Computed properties of HfNbIr2O8 (C2/m)

The starting structure is that of IrO2 (P4_2/mnm), with 1/4 of the Ir replaced by Nb and 1/4 of the Ir replaced by Hf in one ordered arrangement.

Method
Structure relaxed by PBE in the program VASP. Relaxed separately: the machine-learned potential SevenNet-0.

Computing times, on virtual CPUs of a shared server
Method | k-points | One run
PBE (VASP) | 6×6×7 | 4.2 min on 2 CPUs
SCAN (VASP) | 6×6×7 | 3.8 min on 8 CPUs
SevenNet-0 | n/a | under 1 s on 1 CPU
One run is the wall time to compute the 12-atom cell from scratch, at fixed geometry with those k-points, plus any analysis of its bands, orbitals and charges, which differs between methods.

The density of states is a broadened average over interpolated bands, and can be 20% or more from the value at the Fermi level itself. The k-mesh alone can make changes of about 3% in the density of states, so its trend here is hardly resolved.

Structure
The crystal is monoclinic, C2/m (No. 12), with a = 9.372 Å, b = 6.395 Å, c = 4.687 Å, β = 90.1°. Its sites are O 8j (0.097, 0.261, 0.305), 4i (0.154, 0, 0.817), 4i (0.344, 0, 0.197); Nb 2d (0, 1/2, 1/2); Hf 2c (0, 0, 1/2); Ir 4e (1/4, 1/4, 0).

Properties
Property | PBE | SevenNet-0
Formation energy (eV/atom) | −1.915 | −1.891
Volume per atom (Å³) | 11.70 | 11.85
Bulk modulus (GPa) | n/a | 206
Density of states within 0.4 eV of E_F (states/eV per atom) | 0.31 | n/a
Shear modulus (GPa) | n/a | 63
Highest phonon at Γ (cm⁻¹) | n/a | 674

It has no band gap in PBE, and the states at the Fermi level are mainly Ir d and O p. Local-orbital PBEsol in the program CP2K disagrees on the bulk modulus, giving 264 GPa.

Stability
At 0 K, local-orbital PBEsol in the program CP2K finds it unstable, with imaginary vibration at the zone centre (down to 26i cm⁻¹).